Crystal record: Sm4Cr3P6 (R-3m)

The starting structure is that of Sm4Fe3B6 (R-3m), with Fe replaced by Cr, and B replaced by P.

VASP relaxed the atoms and the lattice in PBE, with PBE PAW potentials (P, Cr_pv, Sm_3), a 520 eV cutoff, Gaussian smearing of 0.1 eV and 4×4×4 k-points along the computed cell's own vectors. The spins are collinear and spin–orbit coupling is left out, so no moment has an orbital part. An atom's moment is the part within a sphere round it, so the atoms' moments needn't add up to the cell's. In a test, such moments on V to Ni lay typically 0.2 to 0.4 μB from measured ordered moments. In a test, a search of spin orders like the one below ended with antiparallel spins for three in four known antiferromagnets, and with parallel ones for seven in eight ferromagnets.

Computing times, on virtual CPUs of a shared server
Method | k-points | Work | Runs | Total CPU time
PBE (VASP) | 4×4×4 | 1 cell of 26 atoms, relaxed | 12 | 58 h
A total includes any relaxation, mostly from another method's geometry, and further runs for band edges, spin states, other properties or references, whose cells and meshes can differ.

A machine-learned potential finds that the relaxed structure, once disturbed, distorts and gains about 615 meV per atom or more. The atoms moved far, or the cell changed much in shape, as it relaxed. So its bonds may not be those of the starting structure. The 4f electrons of Sm are frozen in the core, as in Sm³⁺, so no computed moment includes theirs. By Hund's rules the free ion has 0.71 μB, from spin and orbit together, and a crystal's field can lower that. The PBE formation energy is against the pure elements, each relaxed by the same method, and has no fitted corrections. In a test on known compounds, such values lay typically 0.05 eV per atom from measured enthalpies, and over 0.18 in one case of ten. It doesn't show whether the crystal is stable against other compounds.

The crystal is trigonal (R-3m). Its 26-atom cell in JSON:
{"lattice_angstrom": [[-6.9763, 0.0, 0.0], [3.4881, -6.0416, 0.0], [3.4881, -2.0139, 14.2693]], "species": ["P", "P", "P", "P", "P", "P", "P", "P", "P", "P", "P", "P", "Cr", "Cr", "Cr", "Cr", "Cr", "Cr", "Sm", "Sm", "Sm", "Sm", "Sm", "Sm", "Sm", "Sm"], "fractional": [[0.4126, 0.25, 0.25], [0.0874, 0.5874, 0.25], [0.75, 0.9126, 0.25], [0.4126, 0.9126, 0.25], [0.75, 0.5874, 0.25], [0.0874, 0.25, 0.25], [0.9126, 0.75, 0.75], [0.5874, 0.0874, 0.75], [0.25, 0.4126, 0.75], [0.9126, 0.4126, 0.75], [0.25, 0.0874, 0.75], [0.5874, 0.75, 0.75], [0.0, 0.0, 0.0], [0.4402, 0.5598, 0.3206], [0.0598, 0.9402, 0.1794], [0.5, 0.5, 0.5], [0.9402, 0.0598, 0.8206], [0.5598, 0.4402, 0.6794], [0.3727, 0.6273, 0.118], [0.1273, 0.8727, 0.382], [0.79, 0.21, 0.37], [0.71, 0.29, 0.13], [0.8727, 0.1273, 0.618], [0.6273, 0.3727, 0.882], [0.29, 0.71, 0.87], [0.21, 0.79, 0.63]]}

Spin moments in μB, without the 4f electrons of Sm, in the same order of atoms:
PBE: 0.00 0.00 0.00 0.00 0.00 0.00 0.00 0.00 0.00 0.00 0.00 0.00 3.77 2.25 −2.25 −3.77 −2.25 2.25 −0.08 0.08 0.09 −0.09 0.08 −0.08 −0.09 0.09

Property | Method and value
Net spin moment of the 26-atom cell, without the 4f electrons of Sm | PBE gives 0.00 μB
Formation energy | PBE gives −0.032 eV/atom
Volume | PBE gives 23.13 Å³ per atom

In PBE the state given has antiparallel spins that cancel, and no gap or one of under 0.1 eV. Its spins started with sizes of 3 μB on Cr. The cell was doubled to hold this order. The crystal was first relaxed from a start with parallel spins, and two other patterns of signs were then tried at that geometry. The lower lay 30 meV per atom of Cr below the first state, so it was relaxed in its turn and is the one given. The first had antiparallel spins that don't cancel, with a net moment of 1.89 μB for this cell. An order that wasn't tried may lie lower. The relaxation kept the symmetry of the atoms and their starting spins. Any distortions of under 0.02 Å were then averaged out.